Relaxed structures: PbCl2

A uniaxial stress strained a sheet of PbCl2 along a shortest lattice vector. Positive strain is tensile. The atoms and the rest of the lattice relaxed, so that the only stress is the imposed one.

A sheet of PbCl2, relaxed in PBEsol (ABINIT):
3
Lattice="4.2889 0 0 -2.1445 3.7143 0 0 0 16.2483" pbc="T T F"
Cl 1.072 3.095 6.622
Pb -1.072 1.857 8.124
Cl 1.072 0.619 9.627

A sheet of PbCl2, relaxed in RPBE (GPAW):
3
Lattice="4.4566 0 0 -2.2283 3.8595 0 0 0 16.2483" pbc="T T F"
Cl 1.114 3.216 6.625
Pb -1.114 1.93 8.124
Cl 1.114 0.643 9.623

A sheet of PbCl2, relaxed in PBE (CP2K):
3
Lattice="4.4066 0 0 -2.2033 3.8163 0 0 0 16.2483" pbc="T T F"
Cl 1.102 3.18 6.636
Pb -1.102 1.908 8.124
Cl 1.102 0.636 9.612

A sheet of PbCl2, -0.5% uniaxial strain along a shortest lattice vector, relaxed in PBEsol (ABINIT):
3
Lattice="4.2676 0 0 -2.1338 3.7205 0 0 0 16.2483" pbc="T T F"
Cl 1.067 3.103 6.619
Pb -1.067 1.86 8.124
Cl 1.067 0.618 9.63

A sheet of PbCl2, -0.5% uniaxial strain along a shortest lattice vector, relaxed in RPBE (GPAW):
3
Lattice="4.4343 0 0 -2.2171 3.8638 0 0 0 16.2483" pbc="T T F"
Cl 1.109 3.223 6.62
Pb -1.109 1.932 8.124
Cl 1.109 0.64 9.628

A sheet of PbCl2, -0.5% uniaxial strain along a shortest lattice vector, relaxed in PBE (CP2K):
3
Lattice="4.3845 0 0 -2.1923 3.8199 0 0 0 16.2483" pbc="T T F"
Cl 1.096 3.187 6.631
Pb -1.096 1.91 8.124
Cl 1.096 0.633 9.618

A sheet of PbCl2, +0.5% uniaxial strain along a shortest lattice vector, relaxed in PBEsol (ABINIT) (doubtful):
3
Lattice="4.3105 0 0 -2.1553 3.7159 0 0 0 16.2483" pbc="T T F"
Cl 1.078 3.094 6.631
Pb -1.078 1.858 8.124
Cl 1.078 0.622 9.617

A sheet of PbCl2, +0.5% uniaxial strain along a shortest lattice vector, relaxed in RPBE (GPAW):
3
Lattice="4.4788 0 0 -2.2394 3.8555 0 0 0 16.2483" pbc="T T F"
Cl 1.12 3.209 6.63
Pb -1.12 1.928 8.124
Cl 1.12 0.646 9.618

A sheet of PbCl2, +0.5% uniaxial strain along a shortest lattice vector, relaxed in PBE (CP2K):
3
Lattice="4.4286 0 0 -2.2143 3.8113 0 0 0 16.2483" pbc="T T F"
Cl 1.107 3.171 6.642
Pb -1.107 1.906 8.124
Cl 1.107 0.64 9.607

A sheet of PbCl2, +1% uniaxial strain along a shortest lattice vector, relaxed in PBEsol (ABINIT) (doubtful):
3
Lattice="4.332 0 0 -2.166 3.724 0 0 0 16.2483" pbc="T T F"
Cl 1.083 3.097 6.647
Pb -1.083 1.862 8.124
Cl 1.083 0.627 9.601

A sheet of PbCl2, +1% uniaxial strain along a shortest lattice vector, relaxed in RPBE (GPAW):
3
Lattice="4.5011 0 0 -2.2506 3.8493 0 0 0 16.2483" pbc="T T F"
Cl 1.125 3.199 6.635
Pb -1.125 1.925 8.124
Cl 1.125 0.651 9.613

A sheet of PbCl2, +1% uniaxial strain along a shortest lattice vector, relaxed in PBE (CP2K):
3
Lattice="4.4506 0 0 -2.2253 3.8066 0 0 0 16.2483" pbc="T T F"
Cl 1.113 3.163 6.647
Pb -1.113 1.903 8.124
Cl 1.113 0.644 9.601

A sheet of PbCl2, +1% uniaxial strain along a shortest lattice vector, other dimensions held, relaxed in PBEsol (ABINIT):
3
Lattice="4.332 0 0 -2.166 3.7145 0 0 0 16.2483" pbc="T T F"
Cl 1.083 3.086 6.641
Pb -1.083 1.857 8.124
Cl 1.083 0.628 9.607

A sheet of PbCl2, +1% uniaxial strain along a shortest lattice vector, other dimensions held, relaxed in RPBE (GPAW):
3
Lattice="4.5011 0 0 -2.2506 3.8595 0 0 0 16.2483" pbc="T T F"
Cl 1.125 3.209 6.639
Pb -1.125 1.93 8.124
Cl 1.125 0.65 9.609

A sheet of PbCl2, +1% uniaxial strain along a shortest lattice vector, other dimensions held, relaxed in PBE (CP2K):
3
Lattice="4.4506 0 0 -2.2253 3.8162 0 0 0 16.2483" pbc="T T F"
Cl 1.113 3.172 6.65
Pb -1.113 1.908 8.124
Cl 1.113 0.644 9.598
